Crystal record: TaRu2 (P6422)

The starting structure is that of WAl2 (P6_422), with W replaced by Ta and Al replaced by Ru.

Structure relaxed by r2SCAN in the program VASP. Relaxed separately: PBEsol (VASP) and the machine-learned potential PET-MAD-S 1.6.

Computing times, on virtual CPUs of a shared Intel Xeon server
Method | k-points | One run
r2SCAN (VASP) | 7×7×5 | not given
r2SCAN (GPAW) | 7×7×5 | 2.2 min on 8 CPUs
PBEsol (VASP) | 7×7×5 | not given
TPSS (Quantum ESPRESSO) | 7×7×5 | not given
PET-MAD-S 1.6 | n/a | under 1 s on 1 CPU
One run is the wall time to compute the 9-atom cell from scratch, at fixed geometry with those k-points, plus any analysis of its bands, orbitals and charges, which differs between methods.

A machine-learned potential finds that this structure, once disturbed, distorts and gains at least 78 meV per atom. The density of states is a broadened average over interpolated bands, and can be 20% or more from the value at the Fermi level itself. The k-mesh alone can make changes of about 3% in the density of states, so its trend here is hardly resolved.

Formation energy (eV/atom): r2SCAN gives −0.048, PBEsol gives −0.013, PET-MAD-S 1.6 gives −0.133
Volume per atom (Å³): r2SCAN gives 15.27, PBEsol gives 15.00, PET-MAD-S 1.6 gives 15.36
Density of states at E_F (states/eV per atom): r2SCAN gives 1.16, PBEsol gives 1.18
Highest phonon at Γ (cm⁻¹): PBEsol gives 222, PET-MAD-S 1.6 gives 240

It has no band gap in r2SCAN, and the states at the Fermi level are mainly Ru d.

At 0 K, PBEsol finds it unstable, with imaginary vibration at the zone centre (down to 77i cm⁻¹).

The crystal is hexagonal, P6422 (No. 181), with a = 4.827 Å, c = 6.811 Å. Its sites are Ru 6j (0.1726, 0.3452, 1/2); Ta 3d (1/2, 0, 1/2).